Relaxed structures: NaSc2AuO4

A uniaxial stress strained NaSc2AuO4 along [100]. Positive strain is tensile. Indices refer to the conventional cell of the ordered crystal (C2/m). The atoms and the rest of the lattice relaxed, so that the only stress is the imposed one.

NaSc2AuO4 (C2/m), -0.8% uniaxial strain along [100], relaxed in PBE (VASP):
{"group": "C2/m", "cell": {"a": 12.611, "b": 3.264, "c": 5.614, "beta": 97.87}, "sites": [["Au", "2c", 0, 0, 0.5], ["Na", "2b", 0, 0.5, 0], ["O", "4i", 0.1625, 0, 0.5512], ["O", "4i", 0.1723, 0.5, 0.0661], ["Sc", "4i", 0.2486, 0.5, 0.7583]]}

NaSc2AuO4 (C2/m), -1.6% uniaxial strain along [100], relaxed in PBE (VASP):
{"group": "C2/m", "cell": {"a": 12.512, "b": 3.266, "c": 5.618, "beta": 96.36}, "sites": [["Au", "2c", 0, 0, 0.5], ["Na", "2b", 0, 0.5, 0], ["O", "4i", 0.1628, 0, 0.5576], ["O", "4i", 0.172, 0.5, 0.07], ["Sc", "4i", 0.2495, 0.5, 0.7584]]}

NaSc2AuO4 (C2/m), -2.4% uniaxial strain along [100], relaxed in PBE (VASP):
{"group": "C2/m", "cell": {"a": 12.414, "b": 3.269, "c": 5.622, "beta": 94.82}, "sites": [["Au", "2c", 0, 0, 0.5], ["Na", "2b", 0, 0.5, 0], ["O", "4i", 0.1629, 0, 0.5641], ["O", "4i", 0.1717, 0.5, 0.0741], ["Sc", "4i", 0.2496, 0, 0.2415]]}

NaSc2AuO4 (C2/m), -2.4% uniaxial strain along [100], other dimensions held, relaxed in PBE (VASP):
{"group": "C2/m", "cell": {"a": 12.407, "b": 3.261, "c": 5.605, "beta": 98.95}, "sites": [["Au", "2c", 0, 0, 0.5], ["Na", "2b", 0, 0.5, 0], ["O", "4i", 0.1637, 0, 0.5476], ["O", "4i", 0.1719, 0.5, 0.0633], ["Sc", "4i", 0.2481, 0.5, 0.7582]]}
